Computed properties of YSc3GaN5 (R3m)

YSc3GaN5 was built from YSc3InN5 (R3m; itself made from ScN by substitution) by replacing In by Ga.

We optimised the atoms and lattice with plane-wave PBEsol in VASP, keeping the symmetry. We then ran PBE (Quantum ESPRESSO) on the result. For comparison we relaxed it with the machine-learned potential PET-MAD-S 1.6.

Computing times, on virtual CPUs of a shared server
Method | k-points | One run
PBEsol (VASP) | 8×8×8 | not given
PBE (Quantum ESPRESSO) | 8×8×8 | 15 min on 2 CPUs
PET-MAD-S 1.6 | n/a | under 1 s on 1 CPU
One run is the wall time to compute the 10-atom cell from scratch, at fixed geometry with those k-points, plus any analysis of its bands, orbitals and charges, which differs between methods.

Property | PBEsol | PET-MAD-S 1.6 | PBE
Band gap (eV) | 0.27 | n/a | 0.37
Formation energy (eV/atom) | −1.616 | −1.728 | n/a
Volume per atom (Å³) | 11.43 | 11.52 | n/a
Bulk modulus (GPa) | n/a | 191 | n/a

At 0 K, PET-MAD-S 1.6 finds no imaginary vibration in a supercell of 40 atoms.

data_YSc3GaN5
_symmetry_space_group_name_H-M 'R3m'
_symmetry_Int_Tables_number 160
_cell_length_a 3.204
_cell_length_b 3.204
_cell_length_c 38.591
_cell_angle_alpha 90
_cell_angle_beta 90
_cell_angle_gamma 120
loop_
_atom_site_label
_atom_site_fract_x
_atom_site_fract_y
_atom_site_fract_z
N1 0 0 0.7014
N2 0 0 0.1004
N3 0 0 0.4941
N4 0 0 0.9016
N5 0 0 0.3015
Sc1 0 0 0.0018
Sc2 0 0 0.4018
Sc3 0 0 0.602
Y1 0 0 0.1976
Ga1 0 0 0.7978

Y has 6 N at 2.33 to 2.34 Å; Sc has 6 N at 2.22 to 2.26 Å; Ga has 6 N at 2.18 to 2.20 Å.